Computed properties of In4AsP3 (Cc)

In4AsP3 was derived from InN (P63mc) by replacing N by P, then replacing 25% of the P by As in an ordered pattern, then rearranging the As and P atoms into a pattern of space group Cc.

The geometry is from PBE (Quantum ESPRESSO, 50 Ry cutoff) under symmetry constraints. Single-point runs followed with the hybrid PBE0 (VASP) and mBJ (VASP). Values from the machine-learned potential PET-OMAD-S follow a separate relaxation.

Computing times, on virtual CPUs of a shared server
Method | k-points | One run
PBE (Quantum ESPRESSO) | 4×4×4 | 3.7 min on 16 CPUs
mBJ (VASP) | 4×4×4 | not given
PBE0 (VASP) | 2×2×2 | not given
PET-OMAD-S | n/a | under 1 s on 1 CPU
One run is the wall time to compute the 16-atom cell from scratch, at fixed geometry with those k-points, plus any analysis of its bands, orbitals and charges, which differs between methods.

The formation energy's elemental references include orthorhombic P.

Band gap (eV): PBE gives 0.21, PBE0 gives 1.68, mBJ gives 1.15
Formation energy (eV/atom): PBE gives −0.232, PET-OMAD-S gives −0.196
Volume per atom (Å³): PBE gives 27.15, PET-OMAD-S gives 26.09
Bulk modulus (GPa): PET-OMAD-S gives 61
Harmonic-mean electron mass (m_e): mBJ gives 0.092
Harmonic-mean hole mass (m_e): mBJ gives 0.24

The PBE gap is so narrow that the bands may be crossed or inverted.

At 0 K, PET-OMAD-S finds no imaginary vibration at the zone centre.

The crystal is monoclinic, Cc (No. 9), with a = 8.486 Å, b = 14.701 Å, c = 8.153 Å, β = 121.3°. Its sites are As 4a (0.063, 0.4572, 0.373); P 4a (0.316, 0.7091, 0.379), 4a (0.062, 0.0424, 0.874), 4a (0.311, 0.2095, 0.373); In 4a (0.367, 0.0437, 0.492), 4a (0.130, 0.7115, 0.007), 4a (0.380, 0.4568, 0.001), 4a (0.125, 0.2087, 0.000).